KCdLuH6 (P3m1)

KCdLuH6 was modelled from KMgLuH6 (P3m1; itself made from Ba2MgH6 by substitution) by replacing Mg by Cd.

Method
We optimised the atoms and lattice with plane-wave PBEsol, keeping the symmetry. For comparison we relaxed it with the machine-learned potential SevenNet-0 and r2SCAN.

Computing times, on virtual CPUs of a shared Intel Xeon (Granite Rapids) server
Method | k-points | One run
PBEsol | 6×6×7 | 24 s on 1 CPU
r2SCAN | 6×6×7 | 46 s on 1 CPU
SevenNet-0 | n/a | under 1 s on 1 CPU
One run is the wall time to compute the 9-atom cell from scratch, at fixed geometry with those k-points, plus any analysis of its bands, orbitals and charges, which differs between methods.

A machine-learned potential finds that this structure, once disturbed, distorts and gains at least 142 meV per atom.

Properties
Band gap (eV): PBEsol gives 0.61, r2SCAN gives 1.38
Formation energy (eV/atom): PBEsol gives −0.080, SevenNet-0 gives −0.091, r2SCAN gives −0.089
Volume per atom (Å³): PBEsol gives 10.61, SevenNet-0 gives 12.20, r2SCAN gives 11.10
Harmonic-mean electron mass (m_e): PBEsol gives 0.388
Harmonic-mean hole mass (m_e): PBEsol gives 0.31, r2SCAN gives 0.40
Highest TO phonon at Γ (cm⁻¹): PBEsol gives 1434, SevenNet-0 gives 1661

In PBEsol the gap is indirect; the valence edge is mainly H s.

Stability
At 0 K, PBEsol finds it unstable, with imaginary vibration at the zone centre (down to 829i cm⁻¹).

Structure
data_KCdLuH6
_symmetry_space_group_name_H-M 'P3m1'
_symmetry_Int_Tables_number 156
_cell_length_a 5.321
_cell_length_b 5.321
_cell_length_c 3.894
_cell_angle_alpha 90
_cell_angle_beta 90
_cell_angle_gamma 120
loop_
_atom_site_label
_atom_site_fract_x
_atom_site_fract_y
_atom_site_fract_z
H1 0.3566 0.1783 0.7472
H2 0.1971 0.3941 0.2471
Cd1 0 0 0.981
K1 0.6667 0.3333 0.2634
Lu1 0.3333 0.6667 0.7727

Cd has 6 H at 1.88 to 2.09 Å.